Relaxed structures: InAlN2

In InAlN2, every In atom was replaced by Sc or Y. Each began in the structure of InAlN2, and the atoms and the lattice relaxed within its symmetry.

YAlN2 (R-3m), held on the lattice of InAlN2, relaxed in PBEsol (VASP):
{"group": "R-3m", "cell": {"a": 3.075, "c": 15.273}, "sites": [["Al", "3a", 0, 0, 0], ["N", "6c", 0, 0, 0.2617], ["Y", "3b", 0, 0, 0.5]]}
